Relaxed structures: Ge3N4

Films of Ge3N4 with (0001) faces were cut to different thicknesses. Each has the bulk's composition, and bare surfaces. The in-plane lattice was held at the bulk's, and all atoms relaxed.

The (0001) surface of Ge3N4 (P63/m), 4.6 Å film, relaxed in PBEsol (GPAW):
21
Lattice="8.0931 0 0 -4.0465 7.0088 0 0 0 16.0822" pbc="T T F"
N 0 4.673 6.102
N 5.553 0.427 6.388
N 1.64 1.986 6.388
N 4.947 4.596 6.388
Ge 0.144 2.864 6.624
Ge -1.639 5.452 6.624
Ge 1.494 5.702 6.624
Ge 5.609 1.315 8.041
Ge 2.38 1.494 8.041
N 4.047 2.336 8.041
N -1.066 2.624 8.041
Ge 4.15 4.201 8.041
N 2.307 4.774 8.041
N -1.241 6.62 8.041
Ge 0.144 2.864 9.458
Ge -1.639 5.452 9.458
Ge 1.494 5.702 9.458
N 5.553 0.427 9.694
N 1.64 1.986 9.694
N 4.947 4.596 9.694
N 0 4.673 9.98

The (0001) surface of Ge3N4 (P63/m), 6.2 Å film, relaxed in PBEsol (GPAW):
28
Lattice="8.0931 0 0 -4.0465 7.0088 0 0 0 17.6233" pbc="T T F"
N 0 4.673 6.157
N 5.358 0.322 6.366
N 1.647 2.207 6.366
N 5.135 4.479 6.366
Ge 0.076 2.897 6.719
Ge -1.575 5.494 6.719
Ge 1.499 5.626 6.719
Ge 5.557 1.27 7.911
Ge 2.368 1.562 7.911
Ge 4.215 4.177 7.911
N 4.047 2.336 8.129
N -1.035 2.372 8.071
N 2.51 4.926 8.071
N -1.475 6.719 8.071
N 0 4.673 9.494
N 5.521 0.29 9.552
N 1.537 2.082 9.552
N 5.082 4.637 9.552
Ge -0.168 2.832 9.712
Ge 1.678 5.447 9.712
Ge -1.51 5.739 9.712
Ge 2.547 1.383 10.905
Ge 5.622 1.515 10.905
Ge 3.97 4.112 10.905
N -1.088 2.53 11.257
N 2.4 4.801 11.257
N -1.311 6.686 11.257
N 4.047 2.336 11.466

The (0001) surface of Ge3N4 (P63/m), 7.7 Å film, relaxed in PBEsol (GPAW):
35
Lattice="8.0931 0 0 -4.0465 7.0088 0 0 0 19.1644" pbc="T T F"
N 0 4.673 6.131
N 5.431 0.313 6.376
N 1.602 2.149 6.376
N 5.106 4.547 6.376
Ge 0.045 2.884 6.664
Ge -1.571 5.528 6.664
Ge 1.527 5.605 6.664
Ge 5.533 1.242 7.958
Ge 2.356 1.595 7.958
N 4.047 2.336 8.025
N -1.126 2.462 8.021
Ge 4.25 4.171 7.958
N 2.477 4.803 8.021
N -1.351 6.752 8.021
N 5.671 0.29 9.582
N 1.462 1.953 9.582
Ge -0.175 2.813 9.582
N 0 4.673 9.582
N 5.006 4.766 9.582
Ge 1.698 5.45 9.582
Ge -1.523 5.754 9.582
N 4.047 2.336 11.139
N -1.126 2.462 11.143
N 2.477 4.803 11.143
N -1.351 6.752 11.143
Ge 5.533 1.242 11.206
Ge 2.356 1.595 11.206
Ge 4.25 4.171 11.206
Ge 0.045 2.884 12.501
Ge -1.571 5.528 12.501
Ge 1.527 5.605 12.501
N 5.431 0.313 12.788
N 1.602 2.149 12.788
N 5.106 4.547 12.788
N 0 4.673 13.033
